Computed properties of Ta2ZnC (R-3m)

This crystal was modelled from Ta2GaC (C2/m) by replacing Ga by Zn.

How was it computed?
The geometry is from r2SCAN (our DFT code, 500 eV cutoff) under symmetry constraints. Values from the hybrid HSE06 (our DFT code) follow a separate relaxation.

Computing times, on virtual CPUs of a shared AMD EPYC server
Method | k-points | One run
r2SCAN (our DFT code) | 13×13×13 | 61 s on 1 CPU
TM (VASP) | 13×13×13 | not given
r2SCAN+D3(BJ) (our DFT code) | 13×13×13 | 82 s on 2 CPUs
HSE06 (our DFT code) | 11×11×11 | 36 s on 6 CPUs
One run is the wall time to compute the 4-atom cell from scratch, at fixed geometry with those k-points, plus any analysis of its bands, orbitals and charges, which differs between methods.

The formation energy's elemental references include diamond-cubic C. The plasma energy is the unscreened one, from the bands' slopes on the Fermi surface, which was sampled on a fine grid of its own, and not on the k-mesh. It is not the plasmon's energy, which is shifted by transitions between bands. Among metals that have been measured, Drude fits to optical data mostly come within 10% of such values for simple and noble metals. They are up to about 40% lower for transition metals and their compounds, and lower still for strongly correlated ones. The mean over directions is a root mean square. Spin-orbit coupling can matter with Ta: in tests on metals with 5d elements, it lowered the plasma energy by 5% typically and 17% at most. The resistivity is only the part that phonons cause in a perfect, ordered crystal, by the Boltzmann equation with harmonic phonons and no thermal expansion. In tests, half of 74 compounds measured 1.1 to 2 times r2SCAN's value, or 1.2 to 2.1 times PBEsol's, in part from their defects. A quarter measured more, carbides often several times as much, and a few about a third less than was computed. Spin-orbit coupling is left out, and can matter with Ta: in tests with Ta, W, Re, Ir and Pt, leaving it out put the resistivity 4 to 36% low. The mean over directions is the inverse of the mean conductivity, and is near a polycrystal's value. HSE06 tends to make a metal's bands too wide and its moments too large, so a GGA is often nearer to measurement.

Where are the atoms?
The crystal is trigonal (R-3m). Its primitive cell in POSCAR format:
Ta2ZnC
1.0
2.6773 -1.5458 -0.0175
2.6773 1.5458 -0.0175
-1.7401 0 6.8701
C Zn Ta
1 1 2
Direct
0.5 0.5 0.5
0 0 0
0.2264 0.2264 0.6791
0.7736 0.7736 0.3209

What does the calculation predict?
Formation energy (eV/atom): r2SCAN gives −0.439, HSE06 gives −0.475
Volume per atom (Å³): r2SCAN gives 14.19, HSE06 gives 14.28
Resistivity from phonons at 300 K (mean over directions), in μΩ cm: r2SCAN gives 31.0
Drude plasma energy (mean over directions), in eV: r2SCAN gives 2.96

It has no band gap in r2SCAN, and the states at the Fermi level are mainly Ta d. It has none in HSE06 either.

What is known of its stability?
At 0 K, r2SCAN finds no imaginary vibration in a supercell of 500 atoms.